Relaxed structures: BiVO4

In BiVO4, every Bi atom was replaced by As or Lu. Each began in the structure of BiVO4, and the atoms and the lattice relaxed within its symmetry.

BiVO4 (I41/amd), relaxed in WC (SIESTA):
{"group": "I4_1/amd", "origin": 2, "cell": {"a": 7.344, "c": 6.431}, "sites": [["Bi", "4b", 0, 0.25, 0.375], ["O", "16h", 0, 0.0694, 0.7048], ["V", "4a", 0, 0.25, 0.875]]}

AsVO4 (I41/amd), unstable to distortion according to a learned potential, relaxed in PBEsol (VASP):
{"group": "I4_1/amd", "origin": 2, "cell": {"a": 6.768, "c": 6.213}, "sites": [["As", "4b", 0, 0.25, 0.375], ["O", "16h", 0, 0.0549, 0.6987], ["V", "4a", 0, 0.25, 0.875]]}

LuVO4 (I41/amd), held on the lattice of BiVO4, relaxed in r2SCAN (VASP):
{"group": "I4_1/amd", "origin": 2, "cell": {"a": 7.309, "c": 6.454}, "sites": [["Lu", "4b", 0, 0.25, 0.375], ["O", "16h", 0, 0.0682, 0.7016], ["V", "4a", 0, 0.25, 0.875]]}

LuVO4 (I41/amd), held on the lattice of BiVO4, relaxed in PBEsol (VASP):
{"group": "I4_1/amd", "origin": 2, "cell": {"a": 7.304, "c": 6.412}, "sites": [["Lu", "4b", 0, 0.25, 0.375], ["O", "16h", 0, 0.0681, 0.7006], ["V", "4a", 0, 0.25, 0.875]]}
